Computed properties of Pb3TeO6 (P21/m)

This crystal was modelled from Pb3SO6 (P21/m) by replacing S by Te.

Method
Structure relaxed by rev-vdW-DF2 in the program VASP. Also run on that structure: the hybrid PBE0@PBE (GPAW), r2SCAN+rVV10 (VASP) and LDA (Quantum ESPRESSO).

Computing times, on virtual CPUs of a shared server
Method | k-points | One run
rev-vdW-DF2 (VASP) | 3×4×3 | not given
LDA (Quantum ESPRESSO) | 3×4×3 | 5.4 min on 4 CPUs
r2SCAN+rVV10 (VASP) | 3×4×3 | not given
PBE0@PBE (GPAW) | 2×2×2 | not given
One run is the wall time to compute the 20-atom cell from scratch, at fixed geometry with those k-points, plus any analysis of its bands, orbitals and charges, which differs between methods.

The PBE0@PBE k-mesh misses a band edge, which was reached by a step of 0.11 eV along the rev-vdW-DF2 bands. Spin-orbit coupling is left out of the properties listed below, though the crystal holds Pb and Te. In LDA, the conduction edge lies off the points of symmetry and was only roughly located, which at times puts the electron mass 10% or more off.

Properties
Property | Method and value
Band gap (eV) | rev-vdW-DF2 gives 1.08, PBE0@PBE gives 2.93, r2SCAN+rVV10 gives 1.42, LDA gives 1.33
Formation energy (eV/atom) | rev-vdW-DF2 gives −1.165
Volume per atom (Å³) | rev-vdW-DF2 gives 18.23
Harmonic-mean electron mass (m_e) | LDA gives 0.998

In rev-vdW-DF2 the gap is indirect; the valence edge is mainly O p and Pb s. Local-orbital LDA in the program SIESTA disagrees on the volume per atom, giving 16.86 Å³.

Structure
data_Pb3TeO6
_symmetry_space_group_name_H-M 'P21/m'
_symmetry_Int_Tables_number 11
_cell_length_a 7.392
_cell_length_b 5.839
_cell_length_c 8.977
_cell_angle_alpha 90
_cell_angle_beta 109.79
_cell_angle_gamma 90
loop_
_atom_site_label
_atom_site_fract_x
_atom_site_fract_y
_atom_site_fract_z
O1 0.1874 0.0052 0.6241
O2 0.1423 0.25 0.2901
O3 0.0589 0.25 0.9297
O4 0.4156 0.0061 0.152
Te1 0.2463 0.25 0.1275
Pb1 0.7481 0.25 0.1686
Pb2 0.4104 0.25 0.6048
Pb3 0.0723 0.75 0.3906

Te has 4 O at 1.85 to 1.87 Å; Pb has 5 O at 2.23 to 2.85 Å.